TlLi2BiCl6 (R-3)

This crystal was built from TlCu2BiCl6 (R-3) by replacing Cu by Li.

Structure relaxed by r2SCAN in the program VASP. Relaxed separately: the hybrid HSE06 (VASP), PBEsol (GPAW) and the machine-learned potential SevenNet-0.

Computing times, on virtual CPUs of a shared Intel Xeon server
Method | k-points | One run
r2SCAN (VASP) | 4×4×4 | not given
r2SCAN (GPAW) | 4×4×4 | 5.5 min on 4 CPUs
PBEsol (GPAW) | 4×4×4 | 1.7 min on 2 CPUs
MS-PBEl (VASP) | 4×4×4 | not given
HSE06 (VASP) | 3×3×3 | not given
DD-r2SCANH (VASP) | 3×3×3 | not given
SevenNet-0 | n/a | under 1 s on 1 CPU
One run is the wall time to compute the 10-atom cell from scratch, at fixed geometry with those k-points, plus any analysis of its bands, orbitals and charges, which differs between methods. One run of DD-r2SCANH (VASP) leaves out the run for its permittivity. Semilocal runs correct the energies, forces and stresses of HSE06 (VASP) for a coarse k-mesh, and a single run's time leaves them out.

An atom moved by 1.4 Å as the cell relaxed, so its bonds may not be those that it was built with. Spin-orbit coupling is left out of the properties listed below, though the crystal holds Bi and Tl. The HSE06 k-mesh is coarse, which can put its gap about 0.05 eV off.

The crystal is trigonal (R-3). Its primitive cell in POSCAR format:
TlLi2BiCl6
1.0
3.3055 1.9084 7.6661
-3.3055 1.9084 7.6661
0 -3.8168 7.6661
Cl Li Tl Bi
6 2 1 1
Direct
0.4372 0.7847 0.0891
0.5628 0.2153 0.9109
0.7847 0.0891 0.4372
0.2153 0.9109 0.5628
0.0891 0.4372 0.7847
0.9109 0.5628 0.2153
0.8294 0.8294 0.8294
0.1706 0.1706 0.1706
0 0 0
0.5 0.5 0.5

Bi has 6 Cl at 2.72 Å.

Property | r2SCAN | HSE06 | PBEsol | SevenNet-0
Band gap (eV) | 3.74 | 4.28 | 3.11 | n/a
Formation energy (eV/atom) | −1.525 | −1.403 | −1.372 | −1.420
Volume per atom (Å³) | 29.02 | 29.73 | 28.12 | 29.84
Bulk modulus (GPa) | n/a | n/a | n/a | 16
Harmonic-mean electron mass (m_e) | 0.855 | n/a | 0.737 | n/a
Harmonic-mean hole mass (m_e) | 0.88 | n/a | 0.76 | n/a

In r2SCAN the gap is direct; the valence edge is mainly Cl p; the conduction edge is mainly Bi p and Cl p. The hybrid DD-r2SCANH in the program VASP disagrees on the band gap, giving 5.37 eV.

At 0 K, SevenNet-0 finds no imaginary vibration in a supercell of 80 atoms.